Tetragonal ScZrO from first principles

This crystal was built from ScTiO (P4/nmm) by replacing Ti by Zr.

r2SCAN: meta-GGA DFT, gave the structure
HSE06: hybrid DFT, relaxed for itself

Computing times, on virtual CPUs of a shared AMD EPYC server
Method | k-points | One run
r2SCAN | 13×13×5 | 26 s on 1 CPU
r2SCAN+rVV10 | 13×13×5 | 21 s on 1 CPU
HSE06 | 11×11×4 | 36 s on 4 CPUs
One run is the wall time to compute the 6-atom cell from scratch, at fixed geometry with those k-points, plus any analysis of its bands, orbitals and charges, which differs between methods.

The plasma energy is the unscreened one, from the bands' slopes on the Fermi surface, which was sampled on a fine grid of its own, and not on the k-mesh. It is not the plasmon's energy, which is shifted by transitions between bands. Among metals that have been measured, Drude fits to optical data mostly come within 10% of such values for simple and noble metals. They are up to about 40% lower for transition metals and their compounds, and lower still for strongly correlated ones. The mean over directions is a root mean square. The resistivity is only the part that phonons cause in a perfect, ordered crystal, by the Boltzmann equation with harmonic phonons and no thermal expansion. In tests, half of 74 compounds measured 1.1 to 2 times r2SCAN's value, or 1.2 to 2.1 times PBEsol's, in part from their defects. A quarter measured more, carbides often several times as much, and a few about a third less than was computed. Oxides are less sure: in IrO₂, both functionals give only about a quarter of a clean crystal's value. With a mean free path under about 3 nm a real metal's resistivity begins to saturate. That is left out, and may be why PBEsol puts titanium's and vanadium's about 25% high. Vanadium's is 60% high in r2SCAN, which makes its coupling too strong. The mean over directions is the inverse of the mean conductivity, and is near a polycrystal's value. HSE06 tends to make a metal's bands too wide and its moments too large, so a GGA is often nearer to measurement.

Formation energy (eV/atom): r2SCAN gives −2.099, HSE06 gives −1.971
Volume per atom (Å³): r2SCAN gives 15.24, HSE06 gives 15.19
Resistivity from phonons at 300 K (mean over directions), in μΩ cm: r2SCAN gives 76.4
Drude plasma energy (mean over directions), in eV: r2SCAN gives 3.67

It has no band gap in r2SCAN, and the states at the Fermi level are mainly Zr d and Sc d. It has none in HSE06 either. PBEsol in a DFT program disagrees on the resistivity from phonons at 300 K (mean over directions), giving 44.9 μΩ cm.

At 0 K, r2SCAN finds no imaginary vibration in a supercell of 192 atoms.

{"space_group": "P4/nmm (No. 129, origin choice 1)", "abc_angstrom": [3.127, 3.127, 9.356], "angles": [90, 90, 90], "sites": [["O", "2c", 0, 0.5, 0.1063], ["Sc", "2c", 0.5, 0, 0.1299], ["Zr", "2c", 0, 0.5, 0.3759]]}